Relaxed structures from a DFT study of Zr on Hf's site in HfO2 (Pca21)

They can include metastable forms and reference structures, such as a clean host or a free molecule. Learned potentials proposed many of the starting structures, and made any amorphous part.

A periodic cell (Hf31O64Zr, charge -2), relaxed in r2SCAN:
96
Lattice="10.4923 0 0 5.2462 -10.0601 0 5.2462 0 -10.1175" pbc="T T T"
Hf 13.293 -6.15 -10.099
Hf 18.514 -6.174 -10.112
Hf 15.91 -3.833 -10.112
Hf 8.057 -1.173 -10.109
Hf 13.261 -1.19 -10.115
O 14.506 -9.86 -8.876
O 19.727 -9.892 -8.893
O 11.854 -0.2 -8.892
O 11.889 -5.196 -8.846
O 17.136 -5.211 -8.829
O 9.262 -4.821 -8.832
O 14.518 -4.818 -8.844
O 6.649 -0.181 -8.838
O 16.415 -7.884 -8.351
O 11.186 -7.846 -8.263
O 8.557 -7.195 -8.33
O 13.806 -7.176 -8.308
O 5.928 -2.845 -8.297
O 11.176 -2.848 -8.314
O 8.557 -2.176 -8.276
O 13.795 -2.171 -8.297
Hf 18.185 -8.898 -7.672
Hf 12.893 -8.849 -7.602
Hf 10.27 -6.206 -7.553
Hf 15.553 -6.196 -7.598
Hf 12.91 -3.84 -7.568
Hf 10.29 -1.169 -7.606
Hf 5.058 -1.142 -7.609
Hf 7.673 -3.859 -7.546
O 9.056 -9.859 -6.364
O 14.302 -9.869 -6.366
O 11.697 -0.2 -6.364
O 6.38 -5.199 -6.297
O 11.654 -5.197 -6.309
O 8.999 -4.865 -6.282
O 14.277 -4.831 -6.317
O 6.428 -0.17 -6.323
O 17.657 -7.88 -5.951
O 12.395 -7.873 -5.76
O 14.98 -7.209 -5.85
O 7.139 -2.823 -5.775
O 12.39 -2.844 -5.766
O 4.516 -2.156 -5.789
O 9.772 -2.166 -5.787
O 9.753 -7.196 -5.741
Hf 10.637 -8.878 -5.055
Hf 15.924 -8.857 -5.149
Hf 8.032 -1.143 -5.073
Hf 13.279 -1.145 -5.063
Hf 7.94 -6.287 -4.961
Hf 13.282 -6.19 -5.049
Hf 5.399 -3.829 -5.022
Hf 10.635 -3.837 -5.024
O 9.285 -9.901 -3.852
O 14.518 -9.799 -3.85
O 11.914 -5.203 -3.785
O 6.706 -5.074 -3.791
O 14.546 -4.867 -3.787
O 9.299 -4.841 -3.77
O 6.663 -0.167 -3.805
O 11.854 -0.132 -3.825
O 6.147 -7.573 -3.679
O 3.313 -2.171 -3.261
O 8.589 -2.131 -3.275
O 11.201 -7.878 -3.245
O 8.588 -7.206 -3.193
O 13.843 -7.209 -3.248
O 5.944 -2.796 -3.238
O 11.196 -2.824 -3.237
Hf 12.942 -8.886 -2.54
Hf 5.08 -6.287 -2.481
Hf 10.31 -6.203 -2.518
Hf 7.716 -3.801 -2.529
Hf 12.932 -3.837 -2.514
Hf 5.041 -1.123 -2.538
Hf 10.335 -1.058 -2.531
Hf 7.475 -8.834 -2.437
O 14.253 -9.943 -1.295
O 9.08 -9.833 -1.293
O 6.463 -5.221 -1.267
O 11.698 -5.22 -1.263
O 3.838 -4.799 -1.263
O 9.081 -4.809 -1.262
O 6.436 -0.181 -1.289
O 1.335 -0.411 -1.214
O 12.412 -7.887 -0.725
O 7.222 -7.849 -0.652
O 9.805 -7.153 -0.694
O 4.5 -7.098 -0.67
O 1.946 -2.921 -0.668
O 7.142 -2.866 -0.715
O 4.541 -2.157 -0.717
O 9.772 -2.176 -0.713
Zr 5.425 -8.893 -0.144
Hf 10.633 -8.879 -0.037
Hf 5.395 -3.87 -0.008

A periodic cell (Hf63O128Zr), relaxed in r2SCAN:
192
Lattice="0 10.0601 10.1175 0 10.0601 -10.1175 -10.4923 10.0601 0" pbc="T T T"
O -1.218 10.231 -8.838
O -3.829 14.904 -8.85
O -6.451 15.275 -8.85
O -9.067 19.926 -8.839
O -1.912 12.91 -8.31
O -7.16 17.943 -8.302
Hf -0.171 8.882 -7.574
Hf -2.796 11.23 -7.577
Hf -5.418 13.916 -7.579
Hf -8.041 16.263 -7.58
O -1.417 10.247 -6.316
O -4.04 14.904 -6.321
O -6.661 15.277 -6.321
O -9.287 19.933 -6.316
O -0.707 7.886 -5.77
O -3.329 12.235 -5.774
O -5.951 12.916 -5.774
O -0.708 12.918 -5.773
O -8.575 17.264 -5.774
O -3.329 17.264 -5.773
O -5.952 17.947 -5.771
O -8.572 22.292 -5.766
Hf -7.696 13.917 -5.051
Hf -10.319 16.265 -5.052
Hf -2.451 8.887 -5.049
Hf -5.074 11.234 -5.05
Hf -2.451 13.917 -5.048
Hf -5.074 16.265 -5.05
Hf -7.697 18.947 -5.048
Hf -10.319 21.295 -5.049
O -1.207 5.219 -3.794
O -3.83 9.875 -3.791
O -6.451 10.246 -3.791
O -1.205 10.247 -3.789
O -9.075 14.905 -3.793
O -3.83 14.904 -3.791
O -6.451 15.277 -3.791
O -1.205 15.276 -3.791
O -9.076 19.934 -3.788
O -3.831 19.933 -3.791
O -6.452 20.306 -3.79
O -9.076 24.964 -3.79
O -1.917 7.888 -3.243
O -4.538 12.233 -3.244
O -7.16 12.916 -3.248
O -1.917 12.916 -3.243
O -9.786 17.264 -3.244
O -4.54 17.263 -3.242
O -7.164 17.947 -3.243
O -1.917 17.944 -3.247
O -9.787 22.293 -3.242
O -7.163 22.978 -3.242
Hf -0.171 3.864 -2.527
Hf -2.796 6.206 -2.522
Hf -5.417 8.886 -2.52
Hf -0.171 8.886 -2.52
Hf -8.037 11.234 -2.525
Hf -2.794 11.233 -2.52
Hf -5.417 13.915 -2.521
Hf -0.171 13.916 -2.52
Hf -8.041 16.265 -2.52
Hf -2.794 16.263 -2.521
Hf -5.419 18.946 -2.52
Hf -8.041 21.294 -2.52
O -1.419 5.225 -1.264
O -4.04 9.875 -1.261
O -6.66 10.248 -1.262
O -1.415 10.247 -1.261
O -9.287 14.907 -1.264
O -4.04 14.904 -1.262
O -6.661 15.278 -1.263
O -1.416 15.276 -1.262
O -9.286 19.934 -1.261
O -4.045 19.935 -1.26
O -6.664 20.307 -1.261
O -9.286 24.963 -1.261
O -0.709 2.878 -0.725
O -3.33 7.205 -0.714
O -5.952 7.887 -0.715
O -0.705 7.888 -0.712
O -8.562 12.242 -0.726
O -3.328 12.233 -0.714
O -5.947 12.92 -0.713
O -0.705 12.917 -0.713
O -8.575 17.265 -0.714
O -3.33 17.261 -0.715
O -5.953 17.946 -0.713
O -0.706 17.944 -0.714
O -8.574 22.294 -0.713
O -3.329 22.295 -0.715
O -5.951 22.977 -0.713
O -8.574 27.322 -0.712
Hf -2.453 3.863 0.004
Hf -5.076 6.207 0.009
Hf -7.695 8.886 0.01
Hf -2.45 8.887 0.009
Zr -10.332 11.238 0.004
Hf -5.074 11.235 0.01
Hf -7.692 13.92 0.009
Hf -2.45 13.916 0.009
Hf -10.32 16.265 0.007
Hf -5.074 16.264 0.008
Hf -7.697 18.947 0.009
Hf -2.455 18.94 0.011
Hf -10.32 21.295 0.009
Hf -5.077 21.293 0.01
Hf -7.697 23.977 0.009
Hf -10.319 26.323 0.01
O -1.208 5.217 1.268
O -3.828 9.874 1.268
O -6.448 10.245 1.269
O -1.204 10.246 1.269
O -9.075 14.905 1.266
O -3.83 14.903 1.268
O -6.451 15.277 1.269
O -1.205 15.274 1.268
O -9.076 19.934 1.268
O -3.832 19.933 1.268
O -6.452 20.306 1.269
O -9.075 24.962 1.268
O -4.539 7.203 1.816
O -1.916 7.887 1.815
O -9.778 12.238 1.836
O -4.538 12.233 1.817
O -7.161 12.916 1.812
O -1.916 12.916 1.815
O -9.787 17.263 1.815
O -4.54 17.263 1.815
O -7.164 17.947 1.815
O -1.917 17.939 1.816
O -9.786 22.293 1.816
O -4.537 22.295 1.814
O -7.162 22.976 1.815
O -9.787 27.321 1.817
Hf -0.171 3.86 2.54
Hf -2.795 6.206 2.539
Hf -5.417 8.885 2.538
Hf -0.171 8.886 2.539
Hf -8.039 11.233 2.543
Hf -2.794 11.234 2.539
Hf -5.417 13.915 2.538
Hf -0.171 13.915 2.538
Hf -8.042 16.264 2.539
Hf -2.796 16.261 2.539
Hf -5.419 18.945 2.539
Hf -8.041 21.294 2.539
O -1.417 5.216 3.797
O -4.04 9.873 3.797
O -6.661 10.245 3.799
O -1.415 10.246 3.797
O -9.286 14.905 3.798
O -4.041 14.903 3.798
O -6.662 15.276 3.797
O -1.416 15.275 3.796
O -9.287 19.934 3.797
O -4.042 19.933 3.798
O -6.662 20.307 3.798
O -9.286 24.963 3.797
O -0.706 7.886 4.345
O -3.329 12.233 4.346
O -5.953 12.916 4.345
O -0.706 12.917 4.346
O -8.575 17.264 4.345
O -3.329 17.263 4.345
O -5.953 17.947 4.345
O -8.575 22.294 4.345
Hf -2.451 8.887 5.067
Hf -5.075 11.233 5.067
Hf -7.697 13.917 5.069
Hf -2.452 13.916 5.067
Hf -10.319 16.264 5.069
Hf -5.075 16.264 5.067
Hf -7.698 18.946 5.068
Hf -10.32 21.295 5.068
O -1.206 10.246 6.326
O -3.83 14.904 6.327
O -6.452 15.277 6.327
O -9.076 19.935 6.324
O -4.542 12.233 6.874
O -1.917 12.917 6.873
O -9.786 17.262 6.875
O -4.541 17.264 6.874
O -7.163 17.947 6.874
O -9.787 22.295 6.876
Hf -0.173 8.882 7.596
Hf -2.798 11.234 7.594
Hf -5.419 13.916 7.597
Hf -8.041 16.264 7.598
O -1.43 10.234 8.848
O -9.276 19.924 8.849
O -4.042 14.906 8.857
O -6.662 15.276 8.856

A periodic cell (Hf63O128Zr, charge +2), relaxed in r2SCAN:
192
Lattice="0 10.0601 10.1175 0 10.0601 -10.1175 -10.4923 10.0601 0" pbc="T T T"
O -1.24 10.136 -8.757
O -3.862 14.94 -8.812
O -6.454 15.278 -8.846
O -9.054 19.886 -8.824
O -1.82 12.825 -8.475
O -7.149 17.933 -8.329
Hf -2.794 11.226 -7.561
Hf -5.433 13.921 -7.568
Hf -8.033 16.257 -7.59
Hf -0.177 8.801 -7.493
O -1.433 10.232 -6.286
O -4.047 14.917 -6.311
O -6.667 15.274 -6.318
O -9.29 19.937 -6.311
O -3.341 12.251 -5.807
O -5.955 12.912 -5.788
O -0.732 12.897 -5.818
O -8.582 17.283 -5.796
O -3.326 17.272 -5.755
O -5.957 17.947 -5.778
O -8.571 22.297 -5.757
O -0.724 7.876 -5.739
Hf -5.072 11.24 -5.06
Hf -7.692 13.897 -5.073
Hf -10.301 16.267 -5.075
Hf -2.473 8.881 -5.023
Hf -2.459 13.921 -5.048
Hf -5.083 16.273 -5.041
Hf -7.694 18.959 -5.048
Hf -10.33 21.292 -5.046
O -1.195 5.259 -3.799
O -3.845 9.881 -3.788
O -1.211 10.243 -3.776
O -6.469 10.254 -3.807
O -9.06 14.926 -3.826
O -3.839 14.9 -3.789
O -6.458 15.274 -3.788
O -1.213 15.273 -3.797
O -9.077 19.94 -3.791
O -3.82 19.938 -3.79
O -6.443 20.324 -3.792
O -9.076 24.97 -3.796
O -4.543 12.239 -3.257
O -7.157 12.906 -3.267
O -1.921 12.91 -3.259
O -9.768 17.274 -3.263
O -9.787 22.303 -3.253
O -1.928 7.882 -3.227
O -4.539 17.268 -3.237
O -1.91 17.95 -3.23
O -7.147 17.977 -3.245
O -7.15 22.983 -3.238
Hf -0.061 3.917 -2.664
Hf -8.027 11.185 -2.63
Hf -2.78 6.193 -2.494
Hf -5.414 8.886 -2.538
Hf -0.173 8.885 -2.525
Hf -2.799 11.239 -2.511
Hf -5.424 13.916 -2.532
Hf -0.175 13.914 -2.52
Hf -8.024 16.31 -2.529
Hf -2.798 16.255 -2.534
Hf -5.404 18.968 -2.52
Hf -8.042 21.299 -2.525
O -1.389 4.972 -1.255
O -4.057 9.869 -1.259
O -1.428 10.232 -1.253
O -6.694 10.289 -1.269
O -4.043 14.89 -1.259
O -9.24 14.988 -1.309
O -6.619 15.334 -1.263
O -1.417 15.287 -1.264
O -9.292 19.935 -1.264
O -4.021 19.959 -1.257
O -6.653 20.325 -1.267
O -9.291 24.965 -1.268
O -10.299 12.792 -0.854
O -8.841 12.441 -0.787
O -3.308 7.171 -0.689
O -0.73 7.828 -0.748
O -5.943 7.912 -0.732
O -3.376 12.251 -0.725
O -6.09 12.888 -0.737
O -0.726 12.907 -0.73
O -8.563 17.287 -0.704
O -3.321 17.255 -0.725
O -5.932 17.975 -0.706
O -0.69 17.975 -0.689
O -8.573 22.298 -0.72
O -3.209 22.334 -0.739
O -5.916 22.983 -0.712
O -8.579 27.328 -0.718
Hf -5.106 6.238 0.019
Hf -7.674 8.872 -0.004
Hf -2.459 8.886 0.012
Hf -5.088 11.238 0.01
Hf -2.454 13.919 0.007
Hf -7.635 14.069 0.038
Hf -10.31 16.266 0.013
Hf -5.051 16.29 0
Hf -2.472 18.91 0.027
Hf -7.685 18.966 0.005
Hf -10.321 21.296 0.004
Hf -5.052 21.302 0.008
Hf -7.693 23.973 0.003
Hf -10.323 26.313 0.007
Hf -2.593 3.939 0.089
Zr -10.364 10.997 0.172
O -1.236 5.216 1.265
O -3.835 9.884 1.261
O -6.459 10.25 1.266
O -1.204 10.241 1.264
O -9.093 14.901 1.266
O -3.842 14.899 1.273
O -6.461 15.306 1.268
O -1.207 15.261 1.261
O -9.071 19.934 1.259
O -3.819 19.947 1.276
O -6.426 20.322 1.258
O -9.071 24.959 1.254
O -4.537 7.225 1.819
O -1.915 7.899 1.817
O -4.549 12.237 1.812
O -7.171 12.93 1.785
O -1.919 12.91 1.807
O -9.792 17.259 1.807
O -4.534 17.271 1.805
O -1.92 17.896 1.825
O -7.168 17.964 1.831
O -9.783 22.292 1.804
O -4.483 22.343 1.777
O -7.148 22.973 1.805
O -9.79 27.296 1.829
O -9.769 12.191 1.859
Hf -0.169 3.849 2.534
Hf -5.421 8.897 2.543
Hf -0.168 8.891 2.534
Hf -2.794 11.235 2.534
Hf -0.169 13.91 2.528
Hf -2.804 16.24 2.548
Hf -5.415 18.946 2.535
Hf -8.035 21.291 2.52
Hf -2.794 6.248 2.573
Hf -8.024 11.256 2.573
Hf -5.416 13.913 2.551
Hf -8.05 16.286 2.558
O -1.42 5.199 3.788
O -4.034 9.877 3.798
O -6.656 10.247 3.803
O -1.411 10.249 3.796
O -9.293 14.9 3.792
O -4.041 14.892 3.817
O -6.664 15.276 3.795
O -1.414 15.269 3.797
O -9.276 19.922 3.785
O -4.043 19.941 3.797
O -6.657 20.303 3.787
O -9.279 24.959 3.783
O -0.71 7.878 4.337
O -3.317 12.238 4.348
O -5.955 12.908 4.334
O -0.699 12.924 4.343
O -8.582 17.256 4.343
O -3.334 17.261 4.347
O -5.947 17.941 4.346
O -8.567 22.286 4.304
Hf -7.689 18.93 5.04
Hf -10.316 21.291 5.034
Hf -2.44 8.895 5.075
Hf -5.061 11.237 5.071
Hf -7.693 13.922 5.075
Hf -2.441 13.912 5.078
Hf -10.329 16.257 5.068
Hf -5.064 16.263 5.078
O -1.188 10.248 6.341
O -6.444 15.279 6.329
O -9.075 19.913 6.304
O -3.805 14.903 6.354
O -9.71 22.317 6.764
O -4.5 12.251 6.871
O -1.822 12.911 6.897
O -9.789 17.265 6.873
O -4.519 17.261 6.89
O -7.157 17.949 6.868
Hf -0.171 8.872 7.601
Hf -2.77 11.244 7.582
Hf -5.416 13.919 7.597
Hf -8.044 16.264 7.594
O -9.252 19.96 8.85
O -1.416 10.262 8.902
O -4.072 14.929 8.886
O -6.672 15.286 8.86

A periodic cell (Hf63O128Zr, charge -2), relaxed in r2SCAN:
192
Lattice="0 10.0601 10.1175 0 10.0601 -10.1175 -10.4923 10.0601 0" pbc="T T T"
O -3.853 14.878 -8.875
O -6.466 15.284 -8.86
O -1.266 10.257 -8.829
O -9.087 19.933 -8.828
O -7.175 17.957 -8.299
O -1.988 12.91 -8.199
Hf -0.171 8.912 -7.597
Hf -2.837 11.203 -7.551
Hf -5.414 13.922 -7.599
Hf -8.039 16.27 -7.589
O -1.42 10.243 -6.309
O -4.042 14.904 -6.33
O -6.666 15.271 -6.33
O -9.276 19.904 -6.297
O -0.704 7.896 -5.773
O -5.95 12.92 -5.766
O -8.565 17.259 -5.772
O -3.336 17.276 -5.755
O -5.957 17.934 -5.779
O -3.34 12.214 -5.732
O -0.709 12.916 -5.737
O -8.532 22.252 -5.69
Hf -7.699 13.906 -5.062
Hf -2.433 13.905 -5.064
Hf -10.315 16.277 -5.081
Hf -5.068 16.265 -5.052
Hf -10.317 21.304 -5.056
Hf -2.447 8.88 -5.042
Hf -5.085 11.236 -5.041
Hf -7.692 18.942 -5.037
O -1.224 5.245 -3.831
O -3.83 9.873 -3.787
O -6.456 10.241 -3.785
O -1.201 10.243 -3.784
O -9.076 14.924 -3.832
O -3.833 14.902 -3.8
O -6.454 15.277 -3.797
O -1.209 15.27 -3.796
O -9.068 19.927 -3.776
O -3.784 19.977 -3.76
O -6.434 20.309 -3.781
O -9.084 24.959 -3.795
O -9.792 17.266 -3.259
O -1.913 17.927 -3.254
O -1.926 7.885 -3.237
O -4.553 12.225 -3.228
O -7.166 12.916 -3.246
O -1.931 12.917 -3.231
O -4.545 17.274 -3.246
O -7.162 17.947 -3.237
O -9.802 22.284 -3.225
O -7.17 22.982 -3.239
Hf -0.211 3.854 -2.623
Hf -2.808 6.186 -2.522
Hf -5.426 8.879 -2.513
Hf -0.181 8.874 -2.514
Hf -8.078 11.225 -2.515
Hf -2.799 11.228 -2.523
Hf -5.431 13.912 -2.53
Hf -0.182 13.912 -2.527
Hf -8.052 16.263 -2.539
Hf -2.799 16.262 -2.536
Hf -5.395 18.97 -2.509
Hf -8.047 21.298 -2.526
O -1.374 5.183 -1.274
O -4.047 9.87 -1.262
O -1.426 10.239 -1.258
O -6.664 10.269 -1.258
O -9.293 14.863 -1.308
O -4.055 14.896 -1.271
O -6.67 15.287 -1.27
O -1.431 15.266 -1.277
O -9.3 19.926 -1.26
O -1.496 20.171 -1.272
O -6.691 20.301 -1.26
O -9.298 24.961 -1.269
O -1.029 2.554 -1.22
O -4.081 19.958 -1.233
O -3.332 7.206 -0.722
O -5.964 7.889 -0.721
O -0.715 7.866 -0.708
O -3.34 12.23 -0.721
O -8.621 12.275 -0.713
O -5.971 12.923 -0.713
O -0.715 12.913 -0.717
O -8.593 17.246 -0.732
O -3.346 17.255 -0.729
O -5.962 17.947 -0.712
O -0.719 17.912 -0.697
O -8.586 22.292 -0.721
O -5.973 22.984 -0.722
O -8.58 27.326 -0.713
O -3.386 22.307 -0.619
Hf -5.074 6.188 -0.008
Hf -7.735 8.919 -0.001
Hf -2.451 8.875 0.016
Hf -5.086 11.233 -0.001
Hf -7.711 13.937 0
Hf -2.463 13.915 -0.006
Hf -10.333 16.2 -0.002
Hf -5.086 16.259 -0.004
Hf -7.718 18.931 -0.002
Hf -2.481 18.934 0.016
Hf -10.328 21.289 0
Hf -5.104 21.305 0.022
Hf -7.705 23.977 -0.003
Hf -10.322 26.323 0.007
Hf -2.271 3.803 0.08
Zr -10.393 11.491 0.156
O -3.836 14.906 1.249
O -1.217 15.275 1.242
O -1.3 5.364 1.306
O -3.846 9.877 1.263
O -6.458 10.247 1.269
O -1.213 10.26 1.268
O -9.05 14.956 1.266
O -6.45 15.273 1.263
O -9.09 19.931 1.257
O -3.872 19.909 1.283
O -6.487 20.299 1.269
O -9.077 24.967 1.257
O -4.554 7.205 1.802
O -1.956 7.935 1.842
O -4.554 12.237 1.791
O -7.191 12.917 1.816
O -1.931 12.918 1.797
O -9.795 17.275 1.816
O -4.551 17.267 1.802
O -7.171 17.945 1.806
O -1.916 17.945 1.824
O -9.787 22.298 1.788
O -7.171 22.979 1.8
O -9.795 27.322 1.824
O -4.592 22.253 1.867
O -9.783 12.157 2.06
Hf -0.195 3.864 2.448
Hf -2.821 6.204 2.53
Hf -5.424 8.884 2.539
Hf -0.191 8.874 2.538
Hf -2.806 11.229 2.527
Hf -5.436 13.905 2.529
Hf -0.17 13.92 2.507
Hf -2.807 16.275 2.515
Hf -5.436 18.949 2.53
Hf -8.05 21.292 2.52
Hf -8.025 11.207 2.576
Hf -8.049 16.275 2.553
O -1.422 5.219 3.798
O -4.043 9.877 3.807
O -6.646 10.231 3.817
O -1.432 10.259 3.808
O -9.276 14.899 3.784
O -4.056 14.923 3.761
O -6.66 15.277 3.792
O -1.409 15.303 3.754
O -9.296 19.937 3.784
O -4.056 19.919 3.812
O -6.672 20.31 3.796
O -9.29 24.967 3.773
O -0.706 7.887 4.343
O -3.357 12.26 4.281
O -5.947 12.916 4.346
O -0.704 12.924 4.275
O -3.331 17.266 4.333
O -5.963 17.945 4.335
O -8.573 22.302 4.304
O -8.583 17.269 4.352
Hf -2.469 13.94 4.979
Hf -10.332 21.301 5.045
Hf -2.45 8.9 5.102
Hf -5.038 11.242 5.102
Hf -7.704 13.916 5.063
Hf -10.331 16.252 5.053
Hf -5.08 16.266 5.056
Hf -7.706 18.954 5.067
O -1.157 10.251 6.343
O -3.832 14.916 6.283
O -6.459 15.286 6.319
O -9.066 19.948 6.307
O -1.935 12.923 6.654
O -9.749 22.333 6.784
O -4.521 12.258 6.902
O -9.794 17.263 6.876
O -4.538 17.272 6.859
O -7.167 17.946 6.867
Hf -0.17 8.901 7.64
Hf -5.42 13.929 7.594
Hf -8.06 16.272 7.591
Hf -2.696 11.364 7.714
O -4.064 14.947 8.801
O -9.263 19.937 8.837
O -6.683 15.281 8.852

A periodic cell (Hf63O128Zr, charge -4), relaxed in r2SCAN:
192
Lattice="0 10.0601 10.1175 0 10.0601 -10.1175 -10.4923 10.0601 0" pbc="T T T"
O -3.881 14.891 -8.903
O -6.484 15.283 -8.866
O -1.227 10.107 -8.76
O -9.071 19.908 -8.806
O -7.166 17.941 -8.299
Hf -0.131 8.864 -7.56
Hf -2.712 11.287 -7.629
O -2.154 13.273 -7.633
Hf -5.396 13.933 -7.628
Hf -8.034 16.253 -7.603
O -1.369 10.275 -6.289
O -4.04 14.923 -6.346
O -6.657 15.269 -6.337
O -9.243 19.884 -6.28
O -5.928 12.918 -5.785
O -8.563 17.252 -5.783
O -3.326 17.279 -5.766
O -5.951 17.935 -5.781
O -0.701 7.889 -5.749
O -8.501 22.233 -5.662
O -3.324 12.164 -5.643
O -0.607 12.993 -5.582
Hf -2.417 13.893 -5.154
Hf -2.448 8.897 -5.061
Hf -5.061 11.225 -5.061
Hf -7.685 13.897 -5.066
Hf -10.307 16.258 -5.077
Hf -5.053 16.261 -5.062
Hf -7.686 18.937 -5.046
Hf -10.296 21.297 -5.047
O -1.219 5.24 -3.839
O -3.827 9.867 -3.799
O -6.449 10.227 -3.798
O -1.2 10.243 -3.78
O -9.058 14.93 -3.84
O -3.821 14.885 -3.831
O -6.443 15.274 -3.807
O -1.213 15.282 -3.795
O -9.067 19.919 -3.776
O -3.79 19.971 -3.784
O -6.434 20.299 -3.8
O -9.08 24.962 -3.795
O -7.169 12.911 -3.251
O -9.79 17.262 -3.261
O -4.544 17.266 -3.253
O -1.922 17.927 -3.261
O -1.934 7.884 -3.234
O -4.575 12.198 -3.202
O -1.954 12.929 -3.22
O -7.159 17.94 -3.244
O -9.804 22.258 -3.189
O -7.183 22.976 -3.242
Hf -0.242 3.858 -2.598
Hf -0.203 13.902 -2.556
Hf -2.794 16.245 -2.56
Hf -2.804 6.167 -2.486
Hf -5.426 8.88 -2.529
Hf -0.193 8.865 -2.524
Hf -8.113 11.235 -2.485
Hf -2.802 11.235 -2.54
Hf -5.43 13.901 -2.544
Hf -8.05 16.259 -2.537
Hf -5.389 18.968 -2.524
Hf -8.043 21.293 -2.528
O -1.397 5.155 -1.261
O -4.046 9.866 -1.272
O -1.429 10.239 -1.261
O -6.658 10.287 -1.263
O -9.31 14.871 -1.31
O -4.058 14.891 -1.29
O -6.678 15.274 -1.279
O -1.441 15.258 -1.282
O -9.301 19.912 -1.266
O -4.068 19.959 -1.259
O -1.509 20.192 -1.258
O -6.682 20.289 -1.275
O -9.329 24.945 -1.276
O -6.739 25.319 -1.264
O -1.023 2.592 -1.23
O -3.52 22.444 -0.867
O -3.333 7.225 -0.709
O -5.98 7.894 -0.741
O -0.714 7.867 -0.714
O -3.345 12.22 -0.721
O -8.678 12.276 -0.715
O -5.982 12.922 -0.715
O -0.721 12.905 -0.723
O -8.591 17.246 -0.735
O -3.344 17.247 -0.737
O -5.959 17.939 -0.729
O -0.72 17.901 -0.712
O -8.592 22.272 -0.718
O -6.02 22.963 -0.731
O -8.577 27.295 -0.689
Hf -5.094 6.201 -0.009
Hf -7.75 8.927 -0.015
Hf -2.452 8.876 0.013
Hf -5.095 11.225 -0.02
Hf -7.744 13.91 -0.017
Hf -2.464 13.905 -0.02
Hf -10.363 16.194 -0.014
Hf -5.085 16.253 -0.017
Hf -7.712 18.928 -0.008
Hf -2.476 18.922 0.027
Hf -10.329 21.279 -0.015
Hf -5.054 21.307 -0.001
Hf -7.723 23.965 -0.012
Hf -10.33 26.311 -0.005
Zr -0.096 1.465 0.266
Hf -2.225 3.554 0.299
O -3.844 9.877 1.249
O -9.065 14.943 1.249
O -3.845 14.892 1.234
O -1.22 15.251 1.23
O -9.084 19.927 1.248
O -1.272 5.337 1.293
O -6.457 10.237 1.258
O -1.206 10.254 1.264
O -6.458 15.271 1.253
O -3.87 19.909 1.252
O -6.473 20.314 1.253
O -9.087 24.945 1.254
O -4.536 7.21 1.806
O -1.945 7.922 1.84
O -4.567 12.231 1.782
O -7.221 12.91 1.808
O -1.931 12.91 1.784
O -9.792 17.273 1.812
O -4.552 17.261 1.787
O -7.162 17.948 1.795
O -1.903 17.888 1.821
O -9.781 22.292 1.776
O -4.519 22.298 1.792
O -7.153 22.976 1.801
O -9.792 27.286 1.821
O -9.847 12.119 2.181
Hf -0.198 3.87 2.534
Hf -2.802 6.166 2.499
Hf -5.422 8.874 2.525
Hf -0.184 8.871 2.538
Hf -2.805 11.226 2.514
Hf -5.448 13.904 2.515
Hf -0.167 13.911 2.497
Hf -8.046 16.271 2.533
Hf -2.814 16.259 2.507
Hf -5.406 18.967 2.513
Hf -8.038 21.288 2.506
Hf -8.042 11.197 2.569
O -1.403 15.299 3.744
O -1.355 5.334 3.827
O -4.038 9.87 3.784
O -6.642 10.227 3.798
O -1.43 10.268 3.796
O -9.232 14.912 3.793
O -4.059 14.913 3.75
O -6.647 15.288 3.783
O -9.284 19.949 3.769
O -4.021 19.917 3.777
O -6.655 20.311 3.777
O -9.282 24.955 3.768
O -3.357 12.26 4.252
O -5.952 12.913 4.315
O -0.697 12.919 4.255
O -8.573 17.284 4.336
O -3.322 17.263 4.319
O -5.948 17.952 4.327
O -8.562 22.301 4.291
O -0.675 7.93 4.364
Hf -2.469 13.941 4.969
Hf -10.326 21.303 5.045
Hf -2.441 8.894 5.088
Hf -5.046 11.236 5.063
Hf -7.692 13.92 5.059
Hf -10.319 16.271 5.06
Hf -5.068 16.272 5.062
Hf -7.693 18.964 5.061
O -1.152 10.244 6.336
O -3.807 14.916 6.27
O -6.442 15.267 6.321
O -9.063 19.964 6.289
O -1.926 12.903 6.615
O -4.539 12.26 6.801
O -4.535 17.29 6.834
O -9.754 22.342 6.775
O -9.795 17.271 6.889
O -7.17 17.934 6.854
Hf -0.175 8.905 7.644
Hf -5.413 13.898 7.607
Hf -8.06 16.268 7.599
Hf -2.716 11.374 7.673
O -4.192 15.073 8.73
O -9.214 19.848 8.802
